Relaxed structures: CuAl6

Hydrostatic pressure was applied to CuAl6. The atoms and the lattice relaxed at each pressure.

CuAl6 (C2/m), relaxed in r2SCAN (VASP):
{"group": "C2/m", "cell": {"a": 4.839, "b": 2.802, "c": 15.742, "beta": 96.12}, "sites": [["Al", "4i", 0.0735, 0.5, 0.723], ["Al", "4i", 0.1422, 0, 0.4252], ["Al", "4i", 0.2108, 0.5, 0.1289], ["Cu", "2a", 0, 0, 0]]}

CuAl6 (C2/m), relaxed in SCAN+rVV10 (VASP):
{"group": "C2/m", "cell": {"a": 4.856, "b": 2.813, "c": 15.698, "beta": 96.2}, "sites": [["Al", "4i", 0.0742, 0.5, 0.7257], ["Al", "4i", 0.1421, 0, 0.4239], ["Al", "4i", 0.2102, 0.5, 0.126], ["Cu", "2a", 0, 0, 0]]}

CuAl6 (C2/m), at 5 GPa, relaxed in r2SCAN (VASP):
{"group": "C2/m", "cell": {"a": 4.767, "b": 2.757, "c": 15.516, "beta": 96.08}, "sites": [["Al", "4i", 0.0736, 0.5, 0.7223], ["Al", "4i", 0.1422, 0, 0.4256], ["Al", "4i", 0.2107, 0.5, 0.1297], ["Cu", "2a", 0, 0, 0]]}

CuAl6 (C2/m), at 5 GPa, relaxed in PBEsol (GPAW):
{"group": "C2/m", "cell": {"a": 4.789, "b": 2.774, "c": 15.564, "beta": 96.13}, "sites": [["Al", "4i", 0.0733, 0.5, 0.7233], ["Al", "4i", 0.1424, 0, 0.4252], ["Al", "4i", 0.2108, 0.5, 0.1286], ["Cu", "2a", 0, 0, 0]]}

CuAl6 (C2/m), at 5 GPa, relaxed in SCAN+rVV10 (VASP):
{"group": "C2/m", "cell": {"a": 4.77, "b": 2.764, "c": 15.474, "beta": 96.16}, "sites": [["Al", "4i", 0.074, 0.5, 0.7244], ["Al", "4i", 0.1421, 0, 0.4245], ["Al", "4i", 0.2104, 0.5, 0.1273], ["Cu", "2a", 0, 0, 0]]}

CuAl6 (C2/m), at 10 GPa, relaxed in r2SCAN (VASP):
{"group": "C2/m", "cell": {"a": 4.707, "b": 2.719, "c": 15.332, "beta": 96.02}, "sites": [["Al", "4i", 0.0737, 0.5, 0.7218], ["Al", "4i", 0.1421, 0, 0.4258], ["Al", "4i", 0.2107, 0.5, 0.1303], ["Cu", "2a", 0, 0, 0]]}

CuAl6 (C2/m), at 10 GPa, relaxed in PBEsol (GPAW):
{"group": "C2/m", "cell": {"a": 4.724, "b": 2.734, "c": 15.368, "beta": 96.09}, "sites": [["Al", "4i", 0.0733, 0.5, 0.7226], ["Al", "4i", 0.1423, 0, 0.4255], ["Al", "4i", 0.2108, 0.5, 0.1294], ["Cu", "2a", 0, 0, 0]]}

CuAl6 (C2/m), at 10 GPa, relaxed in SCAN+rVV10 (VASP):
{"group": "C2/m", "cell": {"a": 4.711, "b": 2.723, "c": 15.272, "beta": 96.07}, "sites": [["Al", "4i", 0.0743, 0.5, 0.7235], ["Al", "4i", 0.1419, 0, 0.425], ["Al", "4i", 0.2103, 0.5, 0.1282], ["Cu", "2a", 0, 0, 0]]}

CuAl6 (C2/m), at 15 GPa, relaxed in r2SCAN (VASP):
{"group": "C2/m", "cell": {"a": 4.655, "b": 2.687, "c": 15.172, "beta": 96.0}, "sites": [["Al", "4i", 0.0738, 0.5, 0.7215], ["Al", "4i", 0.1421, 0, 0.4259], ["Al", "4i", 0.2107, 0.5, 0.1308], ["Cu", "2a", 0, 0, 0]]}

CuAl6 (C2/m), at 15 GPa, relaxed in PBEsol (GPAW):
{"group": "C2/m", "cell": {"a": 4.669, "b": 2.7, "c": 15.201, "beta": 96.06}, "sites": [["Al", "4i", 0.0735, 0.5, 0.7221], ["Al", "4i", 0.1423, 0, 0.4257], ["Al", "4i", 0.2108, 0.5, 0.1301], ["Cu", "2a", 0, 0, 0]]}

CuAl6 (C2/m), at 15 GPa, relaxed in SCAN+rVV10 (VASP):
{"group": "C2/m", "cell": {"a": 4.656, "b": 2.69, "c": 15.108, "beta": 96.07}, "sites": [["Al", "4i", 0.0743, 0.5, 0.7229], ["Al", "4i", 0.1419, 0, 0.4253], ["Al", "4i", 0.2104, 0.5, 0.129], ["Cu", "2a", 0, 0, 0]]}
